Relaxed structures: Mg2Pd3O8

Shear strain was applied to Mg2Pd3O8 between [1-100] and [0001]. The strain is the decrease of the right angle between them, in hundredths of a radian. Indices refer to the conventional cell of the ordered crystal (P63mc). Only the atoms relaxed in the strained cells.

Mg2Pd3O8 (P63mc), +1.12% shear strain between [1-100] and [0001], relaxed in PBEsol:
{"group": "Cm", "cell": {"a": 10.484, "b": 6.053, "c": 9.043, "beta": 90.64}, "sites": [["Mg", "2a", 0.1664, 0.5, 0.5293], ["Mg", "2a", 0.1671, 0.5, 0.9064], ["Mg", "2a", 0.3331, 0, 0.0293], ["Mg", "2a", 0.3338, 0, 0.4064], ["O", "2a", 0.0012, 0, 0.8558], ["O", "2a", 0.0012, 0, 0.3558], ["O", "2a", 0.0172, 0.5, 0.3707], ["O", "2a", 0.1602, 0, 0.1372], ["O", "2a", 0.1659, 0.5, 0.136], ["O", "2a", 0.3326, 0, 0.636], ["O", "2a", 0.3404, 0.5, 0.6357], ["O", "2a", 0.4829, 0, 0.8728], ["O", "4b", 0.079, 0.2411, 0.6368], ["O", "4b", 0.242, 0.2763, 0.3723], ["O", "4b", 0.2591, 0.2247, 0.8713], ["O", "4b", 0.4191, 0.2614, 0.136], ["Pd", "2a", 0.1651, 0, 0.7466], ["Pd", "2a", 0.3346, 0.5, 0.2476], ["Pd", "4b", 0.0826, 0.2478, 0.2468], ["Pd", "4b", 0.4173, 0.252, 0.7473]]}

Mg2Pd3O8 (P63mc), +2.25% shear strain between [1-100] and [0001], relaxed in PBEsol:
{"group": "Cm", "cell": {"a": 10.485, "b": 6.053, "c": 9.044, "beta": 91.29}, "sites": [["Mg", "2a", 0.1662, 0.5, 0.5293], ["Mg", "2a", 0.1675, 0.5, 0.9065], ["Mg", "2a", 0.3329, 0, 0.0293], ["Mg", "2a", 0.3342, 0, 0.4065], ["O", "2a", 0.0024, 0, 0.8559], ["O", "2a", 0.0025, 0, 0.3559], ["O", "2a", 0.0172, 0.5, 0.3697], ["O", "2a", 0.1607, 0, 0.138], ["O", "2a", 0.1652, 0.5, 0.136], ["O", "2a", 0.3318, 0, 0.636], ["O", "2a", 0.3406, 0.5, 0.6351], ["O", "2a", 0.4829, 0, 0.8738], ["O", "4b", 0.078, 0.2423, 0.6371], ["O", "4b", 0.2425, 0.2768, 0.3728], ["O", "4b", 0.2596, 0.2252, 0.8708], ["O", "4b", 0.4182, 0.2627, 0.1356], ["Pd", "2a", 0.1649, 0, 0.7461], ["Pd", "2a", 0.3345, 0.5, 0.2481], ["Pd", "4b", 0.0826, 0.2476, 0.2466], ["Pd", "4b", 0.4173, 0.2519, 0.7476]]}

Mg2Pd3O8 (P63mc), +3.38% shear strain between [1-100] and [0001], relaxed in PBEsol:
{"group": "Cm", "cell": {"a": 10.486, "b": 6.053, "c": 9.044, "beta": 91.94}, "sites": [["Mg", "2a", 0.1658, 0.5, 0.5293], ["Mg", "2a", 0.168, 0.5, 0.9065], ["Mg", "2a", 0.3328, 0, 0.0293], ["Mg", "2a", 0.3346, 0, 0.4064], ["O", "2a", 0.0035, 0, 0.8559], ["O", "2a", 0.0037, 0, 0.3559], ["O", "2a", 0.0171, 0.5, 0.3686], ["O", "2a", 0.1611, 0, 0.1389], ["O", "2a", 0.1646, 0.5, 0.136], ["O", "2a", 0.3309, 0, 0.636], ["O", "2a", 0.3408, 0.5, 0.6345], ["O", "2a", 0.483, 0, 0.8748], ["O", "4b", 0.077, 0.2435, 0.6374], ["O", "4b", 0.2431, 0.2774, 0.3734], ["O", "4b", 0.2601, 0.2257, 0.8702], ["O", "4b", 0.4173, 0.264, 0.1352], ["Pd", "2a", 0.1646, 0, 0.7455], ["Pd", "2a", 0.3344, 0.5, 0.2486], ["Pd", "4b", 0.0826, 0.2475, 0.2464], ["Pd", "4b", 0.4172, 0.2517, 0.7478]]}
